Relaxed structures: HfNbIr2O8

The amount of N in HfNbIr2O8 was varied, by putting it in place of one O atom (next to 1 Hf and 2 Ir) in cells of 24 and 12 atoms. In each cell the atoms and the lattice relaxed.

N substituting for O (next to 1 Hf and 2 Ir) in HfNbIr2O8 (C2/m), 6.25% N, relaxed in PBE (VASP):
24
Lattice="0 0 -6.3852 -4.6963 -4.7109 -3.1926 -4.692 4.6958 3.1926" pbc="T T T"
O -5.642 -3.275 -6.385
O -3.864 -1.462 -6.385
Hf -2.433 -0.063 -6.385
Ir -4.731 -2.403 -4.741
O -6.116 -0.908 -4.734
O -1.434 -0.911 -4.732
O -7.945 0.902 -4.71
O -3.264 0.911 -4.714
N -5.515 -3.216 -3.193
O -3.76 -1.474 -3.193
Nb -7.015 0.002 -3.193
Nb -2.337 -0.011 -3.193
O -5.616 1.469 -3.193
O -3.83 3.272 -3.193
O -6.116 -0.908 -1.651
O -1.434 -0.911 -1.653
O -7.945 0.902 -1.675
O -3.264 0.911 -1.671
Ir -4.731 -2.403 -1.644
Ir -4.682 2.357 -1.597
Hf -7.027 0.004 0
O -5.542 1.448 0
O -3.736 3.229 0
Ir -4.682 2.357 1.597

N substituting for O (next to 1 Hf and 2 Ir) in HfNbIr2O8 (C2/m), 12.5% N, relaxed in PBE (VASP):
12
Lattice="-4.7198 -0.0174 0 0.012 4.7092 3.1869 0.012 4.7092 -3.1869" pbc="T T T"
Ir -0.019 2.321 -1.542
O -1.421 3.805 -1.548
O -3.253 5.622 -1.516
N -0.807 1.512 0
O -3.734 3.227 0
Nb -2.319 4.715 0
O -0.937 6.157 0
O -3.866 7.974 0
Hf -2.405 9.343 0
Ir -0.019 2.321 1.542
O -1.421 3.805 1.548
O -3.253 5.622 1.516
